Computed properties of TiTa2Mo (Fm-3m)

TiTa2Mo was modelled from TiV2Mo (Fm-3m) by replacing V by Ta.

The geometry is from r2SCAN (our DFT code, 500 eV cutoff) under symmetry constraints. Values from PBEsol (our DFT code) follow a separate relaxation.

Computing times, on virtual CPUs of a shared AMD EPYC server
Method | k-points | One run
r2SCAN (our DFT code) | 10×10×10 | 22 s on 1 CPU
PBEsol (our DFT code) | 10×10×10 | 12 s on 1 CPU
rSCAN (Quantum ESPRESSO) | 10×10×10 | not given
HSE06 (our DFT code) | 8×8×8 | 38 s on 4 CPUs
One run is the wall time to compute the 4-atom cell from scratch, at fixed geometry with those k-points, plus any analysis of its bands, orbitals and charges, which differs between methods.

The plasma energy is the unscreened one, from the bands' slopes on the Fermi surface, which was sampled on a fine grid of its own, and not on the k-mesh. It is not the plasmon's energy, which is shifted by transitions between bands. Among metals that have been measured, Drude fits to optical data mostly come within 10% of such values for simple and noble metals. They are up to about 40% lower for transition metals and their compounds, and lower still for strongly correlated ones. Spin-orbit coupling can matter with Ta: in tests on metals with 5d elements, it lowered the plasma energy by 5% typically and 17% at most. The resistivity is only the part that phonons cause in a perfect, ordered crystal, by the Boltzmann equation with harmonic phonons and no thermal expansion. ABINIT's is scaled to our DFT code's PBEsol plasma energy. In tests, half of 74 compounds measured 1.1 to 2 times r2SCAN's value, or 1.2 to 2.1 times PBEsol's, in part from their defects. A quarter measured more, carbides often several times as much, and a few about a third less than was computed. Spin-orbit coupling is left out, and can matter with Ta: in tests with Ta, W, Re, Ir and Pt, leaving it out put the resistivity 4 to 36% low. With a mean free path under about 3 nm a real metal's resistivity begins to saturate. That is left out, and may be why PBEsol puts titanium's and vanadium's about 25% high. Vanadium's is 60% high in r2SCAN, which makes its coupling too strong.

data_TiTa2Mo
_symmetry_space_group_name_H-M 'Fm-3m'
_symmetry_Int_Tables_number 225
_cell_length_a 6.477
_cell_length_b 6.477
_cell_length_c 6.477
_cell_angle_alpha 90
_cell_angle_beta 90
_cell_angle_gamma 90
loop_
_atom_site_label
_atom_site_fract_x
_atom_site_fract_y
_atom_site_fract_z
Ti1 0 0 0
Ta1 0.25 0.25 0.25
Mo1 0 0 0.5

At 0 K, r2SCAN finds no imaginary vibration in a supercell of 256 atoms.

Property | Method and value
Formation energy (eV/atom) | r2SCAN gives −0.038, PBEsol gives −0.047
Volume per atom (Å³) | r2SCAN gives 16.98, PBEsol gives 16.56
Resistivity from phonons at 300 K (mean over directions), in μΩ cm | r2SCAN gives 24.3, PBEsol gives 19.9
Drude plasma energy (mean over directions), in eV | r2SCAN gives 7.53, PBEsol gives 7.75

It has no band gap in r2SCAN, and the states at the Fermi level are mainly Ta d and Ti d. It has none in HSE06 either.